Relaxed structures: InGa2N3

In InGa2N3, one In atom in 6 (site 2 of 2) was replaced by Al or Pb. All runs used one cell of 36 atoms, in which the atoms and the lattice relaxed.

Al substituting for In (site 2 of 2) in InGa2N3 (P3m1), 1 in 6, relaxed in PBE (Quantum ESPRESSO):
{"group": "P31m", "cell": {"a": 5.735, "c": 16.223}, "sites": [["Al", "1a", 0, 0, 0.1636], ["Ga", "1a", 0, 0, 0.8338], ["Ga", "2b", "1/3", "2/3", 0.8363], ["Ga", "3c", 0, 0.6649, 0.6759], ["Ga", "3c", 0, 0.6713, 0.9951], ["Ga", "3c", 0, 0.673, 0.3282], ["In", "1a", 0, 0, 0.5048], ["In", "2b", "1/3", "2/3", 0.1626], ["In", "2b", "1/3", "2/3", 0.5005], ["N", "1a", 0, 0, 0.0424], ["N", "1a", 0, 0, 0.3702], ["N", "1a", 0, 0, 0.7125], ["N", "2b", "1/3", "2/3", 0.029], ["N", "2b", "1/3", "2/3", 0.3642], ["N", "2b", "1/3", "2/3", 0.7146], ["N", "3c", 0, 0.6636, 0.5558], ["N", "3c", 0, 0.6697, 0.8735], ["N", "3c", 0, 0.6976, 0.2077]]}

Pb substituting for In (site 2 of 2) in InGa2N3 (P3m1), 1 in 6, spin-polarized, relaxed in PBE (Quantum ESPRESSO):
{"group": "P31m", "cell": {"a": 5.788, "c": 16.555}, "sites": [["Ga", "1a", 0, 0, 0.1677], ["Ga", "2b", "1/3", "2/3", 0.1693], ["Ga", "3c", 0, 0.3325, 0.3246], ["Ga", "3c", 0, 0.3354, 0.6635], ["Ga", "3c", 0, 0.3366, 0.0127], ["In", "1a", 0, 0, 0.495], ["In", "2b", "1/3", "2/3", 0.4935], ["In", "2b", "1/3", "2/3", 0.8397], ["N", "1a", 0, 0, 0.2869], ["N", "1a", 0, 0, 0.6289], ["N", "1a", 0, 0, 0.9809], ["N", "2b", "1/3", "2/3", 0.2881], ["N", "2b", "1/3", "2/3", 0.6269], ["N", "2b", "1/3", "2/3", 0.9732], ["N", "3c", 0, 0.3322, 0.4423], ["N", "3c", 0, 0.3354, 0.1316], ["N", "3c", 0, 0.3432, 0.7822], ["Pb", "1a", 0, 0, 0.8389]]}
